Orthorhombic Hf2ZrNbO8 from first principles

This crystal was built from Hf2ZrTiO8 (Amm2; itself made from HfO2 by substitution) by replacing Ti by Nb.

GPAW relaxed the cell in PBEsol, with GPAW's PBE PAW data sets, plane waves to 800 eV, Gaussian smearing of 0.1 eV. A copy was also relaxed with the machine-learned potential SevenNet-l3i5.

Computing times, on virtual CPUs of a shared server
Method | k-points | One run
PBEsol (GPAW) | 9×5×5 | 2.6 min on 8 CPUs
TPSS (VASP) | 9×5×5 | not given
SevenNet-l3i5 | n/a | 1.2 s on 1 CPU
One run is the wall time to compute the 12-atom cell from scratch, at fixed geometry with those k-points, plus any analysis of its bands, orbitals and charges, which differs between methods.

data_Hf2ZrNbO8
_symmetry_space_group_name_H-M 'Amm2'
_symmetry_Int_Tables_number 38
_cell_length_a 3.56
_cell_length_b 7.124
_cell_length_c 10.205
_cell_angle_alpha 90
_cell_angle_beta 90
_cell_angle_gamma 90
loop_
_atom_site_label
_atom_site_fract_x
_atom_site_fract_y
_atom_site_fract_z
O1 0 0 0.904
O2 0.5 0.2527 0.3532
O3 0.5 0.2459 0.1014
O4 0 0 0.1444
O5 0 0 0.3959
O6 0 0 0.649
Nb1 0.5 0 0.998
Zr1 0.5 0 0.5007
Hf1 0 0.2471 0.2494

Formation energy (eV/atom): PBEsol gives −3.237, SevenNet-l3i5 gives −3.126
Volume per atom (Å³): PBEsol gives 10.79, SevenNet-l3i5 gives 11.39
Bulk modulus (GPa): SevenNet-l3i5 gives 167

It has no band gap in PBEsol, and the states at the Fermi level are mainly Nb d.

At 0 K, SevenNet-l3i5 finds it unstable, with imaginary vibration in a supercell of 24 atoms (down to 46i cm⁻¹).